Relaxed structures: ScInN2

Hydrostatic pressure was applied to ScInN2. The atoms and the lattice relaxed at each pressure.

ScInN2 (R-3m), relaxed in revTPSS (VASP):
{"group": "R-3m", "cell": {"a": 3.272, "c": 15.7}, "sites": [["In", "3a", 0, 0, 0], ["N", "6c", 0, 0, 0.2457], ["Sc", "3b", 0, 0, 0.5]]}

ScInN2 (R-3m), at 3 GPa, relaxed in r2SCAN (VASP):
{"group": "R-3m", "cell": {"a": 3.25, "c": 15.609}, "sites": [["In", "3a", 0, 0, 0], ["N", "6c", 0, 0, 0.2463], ["Sc", "3b", 0, 0, 0.5]]}

ScInN2 (R-3m), at 3 GPa, relaxed in PBEsol (Quantum ESPRESSO):
{"group": "R-3m", "cell": {"a": 3.231, "c": 15.456}, "sites": [["In", "3a", 0, 0, 0], ["N", "6c", 0, 0, 0.2457], ["Sc", "3b", 0, 0, 0.5]]}

ScInN2 (R-3m), at 3 GPa, relaxed in revTPSS (VASP):
{"group": "R-3m", "cell": {"a": 3.257, "c": 15.614}, "sites": [["In", "3a", 0, 0, 0], ["N", "6c", 0, 0, 0.2457], ["Sc", "3b", 0, 0, 0.5]]}

ScInN2 (R-3m), at 6 GPa, relaxed in r2SCAN (VASP):
{"group": "R-3m", "cell": {"a": 3.236, "c": 15.53}, "sites": [["In", "3a", 0, 0, 0], ["N", "6c", 0, 0, 0.2463], ["Sc", "3b", 0, 0, 0.5]]}

ScInN2 (R-3m), at 6 GPa, relaxed in revTPSS (VASP):
{"group": "R-3m", "cell": {"a": 3.242, "c": 15.534}, "sites": [["In", "3a", 0, 0, 0], ["N", "6c", 0, 0, 0.2457], ["Sc", "3b", 0, 0, 0.5]]}

ScInN2 (R-3m), at 9 GPa, relaxed in r2SCAN (VASP):
{"group": "R-3m", "cell": {"a": 3.222, "c": 15.457}, "sites": [["In", "3a", 0, 0, 0], ["N", "6c", 0, 0, 0.2463], ["Sc", "3b", 0, 0, 0.5]]}

ScInN2 (R-3m), at 9 GPa, relaxed in PBEsol (Quantum ESPRESSO):
{"group": "R-3m", "cell": {"a": 3.204, "c": 15.303}, "sites": [["In", "3a", 0, 0, 0], ["N", "6c", 0, 0, 0.2457], ["Sc", "3b", 0, 0, 0.5]]}

ScInN2 (R-3m), at 9 GPa, relaxed in revTPSS (VASP):
{"group": "R-3m", "cell": {"a": 3.229, "c": 15.458}, "sites": [["In", "3a", 0, 0, 0], ["N", "6c", 0, 0, 0.2457], ["Sc", "3b", 0, 0, 0.5]]}
